Crystal record: Sn2Hg2Se3Te (R3m)

This crystal was modelled from Cd2Zn2Se3Te (R3m; itself made from ZnSe by substitution) by replacing Zn by Hg, then replacing Cd by Sn.

VASP relaxed the cell in PBEsol, with PBE PAW potentials (Se, Sn_d, Te, Hg), a 450 eV cutoff, Gaussian smearing of 0.1 eV. A copy was also relaxed with the machine-learned potential PET-OMat-S.

Computing times, on virtual CPUs of a shared AMD EPYC server
Method | k-points | One run
PBEsol (VASP) | 9×9×3 | 2.4 min on 2 CPUs
r2SCAN (VASP) | 9×9×3 | 4.7 min on 4 CPUs
OFR2 (VASP) | 9×9×3 | 2.8 min on 4 CPUs
HSE06 (VASP) | 5×5×2 | 20 min on 16 CPUs
PET-OMat-S | n/a | under 1 s on 1 CPU
One run is the wall time to compute the 8-atom cell from scratch, at fixed geometry with those k-points, plus any analysis of its bands, orbitals and charges, which differs between methods.

The cell's proportions changed by 29% as it relaxed. The density of states is a broadened average over interpolated bands, and can be 20% or more from the value at the Fermi level itself.

The crystal is trigonal (R3m). Its primitive cell in extended XYZ format, in Å:
8
Lattice="2.4081 4.171 -0.0001 4.8163 0 -0.0001 -2.4084 -1.3905 -12.1543" pbc="T T T"
Hg 2.408 1.39 -5.9
Hg 0 0 -9.501
Se 4.816 2.781 -0.518
Se 2.408 1.39 -3.137
Se 4.816 2.781 -9.992
Sn 0 0 -0.563
Sn 4.816 2.781 -3.278
Te 0 0 -6.612

Formation energy (eV/atom): PBEsol gives −0.186, PET-OMat-S gives −0.205
Volume per atom (Å³): PBEsol gives 30.52, PET-OMat-S gives 33.33
Bulk modulus (GPa): PET-OMat-S gives 22
Density of states at E_F (states/eV per atom): PBEsol gives 0.20

It has no band gap in PBEsol.

At 0 K, PET-OMat-S finds no imaginary vibration at the zone centre.